Crystal record: In2Ga3AlSb6 (P3m1)

This crystal was modelled from In2Ga3AlN6 (P3m1; itself made from InN by substitution) by replacing N by Sb.

Structure relaxed by PBEsol in the program VASP. Relaxed separately: the machine-learned potential PET-MAD-S 1.6.

Computing times, on virtual CPUs of a shared server
Method | k-points | One run
PBEsol (VASP) | 6×6×1 | 3.5 min on 1 CPU
PET-MAD-S 1.6 | n/a | under 1 s on 1 CPU
One run is the wall time to compute the 12-atom cell from scratch, at fixed geometry with those k-points, plus any analysis of its bands, orbitals and charges, which differs between methods.

The crystal is trigonal (P3m1). Its primitive cell in POSCAR format:
In2Ga3AlSb6
1.0
2.2079 -3.8242 0
-4.4158 0 0
0 0 -21.8393
Sb Al Ga In
6 1 3 2
Direct
0.6667 0.3333 0.7054
0.3333 0.6667 0.8841
0.6667 0.3333 0.3651
0.3333 0.6667 0.5438
0.6667 0.3333 0.0442
0.3333 0.6667 0.2045
0.3333 0.6667 0.666
0.3333 0.6667 0.0058
0.6667 0.3333 0.1665
0.3333 0.6667 0.3265
0.6667 0.3333 0.8344
0.6667 0.3333 0.4939

Al has 4 Sb at 2.67 to 2.69 Å; In has 4 Sb at 2.77 to 2.82 Å; Ga has 4 Sb at 2.66 to 2.69 Å.

At 0 K, PET-MAD-S 1.6 finds no imaginary vibration in a supercell of 48 atoms.

Property | Method and value
Formation energy (eV/atom) | PBEsol gives −0.070, PET-MAD-S 1.6 gives −0.213
Volume per atom (Å³) | PBEsol gives 30.73, PET-MAD-S 1.6 gives 31.00
Bulk modulus (GPa) | PET-MAD-S 1.6 gives 46

It has no band gap in PBEsol. mBJ in the program VASP has no result, as it failed a test of convergence.